Relaxed structures: InGaAl2O6

A uniaxial stress strained InGaAl2O6 along [100]. Positive strain is tensile. Indices refer to the conventional cell of the ordered crystal (Cm). The atoms and the rest of the lattice relaxed, so that the only stress is the imposed one.

InGaAl2O6 (Cm), relaxed in PBE (VASP):
{"group": "Cm", "cell": {"a": 12.242, "b": 3.055, "c": 6.07, "beta": 105.14}, "sites": [["Al", "2a", 0.1614, 0.5, 0.3262], ["Al", "2a", 0.3376, 0, 0.6771], ["Ga", "2a", 0.0949, 0, 0.8019], ["In", "2a", 0.3986, 0.5, 0.1942], ["O", "2a", 0.0009, 0.5, 0.747], ["O", "2a", 0.0107, 0.5, 0.2613], ["O", "2a", 0.1729, 0, 0.5609], ["O", "2a", 0.1731, 0, 0.1213], ["O", "2a", 0.3207, 0.5, 0.4546], ["O", "2a", 0.3292, 0.5, 0.8554]]}

InGaAl2O6 (Cm), -1% uniaxial strain along [100], relaxed in PBE (VASP):
{"group": "Cm", "cell": {"a": 12.119, "b": 3.057, "c": 6.104, "beta": 105.18}, "sites": [["Al", "2a", 0.1619, 0.5, 0.3234], ["Al", "2a", 0.3388, 0, 0.6715], ["Ga", "2a", 0.4034, 0.5, 0.1955], ["In", "2a", 0.1044, 0, 0.8089], ["O", "2a", 0.1724, 0, 0.1466], ["O", "2a", 0.1782, 0, 0.5431], ["O", "2a", 0.3243, 0.5, 0.8769], ["O", "2a", 0.328, 0.5, 0.4409], ["O", "2a", 0.4909, 0, 0.7429], ["O", "2a", 0.4978, 0, 0.2504]]}

InGaAl2O6 (Cm), -2% uniaxial strain along [100], relaxed in PBE (VASP):
{"group": "Cm", "cell": {"a": 11.997, "b": 3.057, "c": 6.141, "beta": 105.23}, "sites": [["Al", "2a", 0.1613, 0.5, 0.324], ["Al", "2a", 0.3392, 0, 0.6686], ["Ga", "2a", 0.4014, 0.5, 0.1929], ["In", "2a", 0.1076, 0, 0.812], ["O", "2a", 0.1743, 0, 0.1487], ["O", "2a", 0.1769, 0, 0.5406], ["O", "2a", 0.3215, 0.5, 0.8751], ["O", "2a", 0.3291, 0.5, 0.4431], ["O", "2a", 0.4924, 0, 0.7474], ["O", "2a", 0.4963, 0, 0.2475]]}

InGaAl2O6 (Cm), -3% uniaxial strain along [100], relaxed in PBE (VASP):
{"group": "Cm", "cell": {"a": 11.875, "b": 3.057, "c": 6.181, "beta": 105.29}, "sites": [["Al", "2a", 0.1608, 0.5, 0.3245], ["Al", "2a", 0.3395, 0, 0.6654], ["Ga", "2a", 0.3992, 0.5, 0.1902], ["In", "2a", 0.1111, 0, 0.815], ["O", "2a", 0.1755, 0, 0.538], ["O", "2a", 0.1764, 0, 0.1507], ["O", "2a", 0.3183, 0.5, 0.8734], ["O", "2a", 0.3304, 0.5, 0.4454], ["O", "2a", 0.494, 0, 0.7527], ["O", "2a", 0.4947, 0, 0.2446]]}

InGaAl2O6 (Cm), -3% uniaxial strain along [100], other dimensions held, relaxed in PBE (VASP):
{"group": "Cm", "cell": {"a": 11.874, "b": 3.055, "c": 6.058, "beta": 104.71}, "sites": [["Al", "2a", 0.1618, 0.5, 0.3248], ["Al", "2a", 0.3383, 0, 0.6686], ["Ga", "2a", 0.4012, 0.5, 0.1915], ["In", "2a", 0.1066, 0, 0.8139], ["O", "2a", 0.1758, 0, 0.5398], ["O", "2a", 0.178, 0, 0.1498], ["O", "2a", 0.3199, 0.5, 0.8744], ["O", "2a", 0.3299, 0.5, 0.4448], ["O", "2a", 0.4918, 0, 0.748], ["O", "2a", 0.4968, 0, 0.2445]]}
